Trigonal AuAlS2 from first principles

AuAlS2 was derived from AgAlS2 (P3m1) by replacing Ag by Au.

How was it computed?
We optimised the atoms and lattice with plane-wave HSE06 in our DFT code, keeping the symmetry. We then ran RPA@r2SCAN (VASP) on the result. For comparison we relaxed it with r2SCAN (our DFT code).

Computing times, on virtual CPUs of a shared AMD EPYC server
Method | k-points | One run
HSE06 (our DFT code) | 10×10×5 | 65 s on 2 CPUs
HSE06 (VASP) | 5×5×3 | not given
r2SCAN (our DFT code) | 10×10×5 | 27 s on 1 CPU
TPSS (VASP) | 10×10×5 | not given
LMBJ (VASP) | 10×10×5 | not given
DSH (our DFT code) | 6×6×3 | 35 s on 1 CPU
RPA@r2SCAN (VASP) | n/a | not given
One run is the wall time to compute the 4-atom cell from scratch, at fixed geometry with those k-points, plus any analysis of its bands, orbitals and charges, which differs between methods. One run of DSH (our DFT code) leaves out the run for its permittivity. Semilocal runs correct the energies, forces and stresses of HSE06 (VASP) for a coarse k-mesh, and a single run's time leaves them out. The RPA's time for a cell covers about twenty starts of its program, on the primitive cell and several k-meshes, which count as one run.

A machine-learned potential finds that this structure, once disturbed, distorts and gains at least 110 meV per atom. The formation energy's elemental references include the S8 molecule. The RPA's numerical error is about 5 meV per atom in a crystal with a clear gap and 15 in one without, or at times three times that, so it doesn't resolve smaller differences.

What does the calculation predict?
Band gap (eV): HSE06 gives 2.19, r2SCAN gives 1.57
Formation energy (eV/atom): HSE06 gives −0.662, r2SCAN gives −0.693, RPA@r2SCAN gives −0.794
Volume per atom (Å³): HSE06 gives 18.14, r2SCAN gives 18.18
Harmonic-mean hole mass (m_e): HSE06 gives 0.54, r2SCAN gives 0.57

In HSE06 the gap is indirect; the conduction edge is mainly S s and Au s. Local-orbital PBEsol in the program PySCF disagrees on the band gap, giving 0.99 eV. The cohesive energies that follow leave out zero-point motion and spin-orbit coupling. Auxiliary-field quantum Monte Carlo (AFQMC, in our DFT code with VASP) gives a cohesive energy of 4.01 ± 0.05 eV/atom at the HSE06 geometry, while PBEsol gives 4.15, r2SCAN gives 3.90, Hartree-Fock gives 2.19 and the RPA on Hartree-Fock's orbitals gives 3.57.

What is known of its stability?
At 0 K, PBEsol in our DFT code finds it unstable, with imaginary vibration at the zone centre (down to 85i cm⁻¹).

Where are the atoms?
data_AuAlS2
_symmetry_space_group_name_H-M 'P3m1'
_symmetry_Int_Tables_number 156
_cell_length_a 3.502
_cell_length_b 3.502
_cell_length_c 6.833
_cell_angle_alpha 90
_cell_angle_beta 90
_cell_angle_gamma 120
loop_
_atom_site_label
_atom_site_fract_x
_atom_site_fract_y
_atom_site_fract_z
Al1 0.3333 0.6667 0.4654
S1 0 0 0.6476
S2 0.6667 0.3333 0.2636
Au1 0 0 0.9884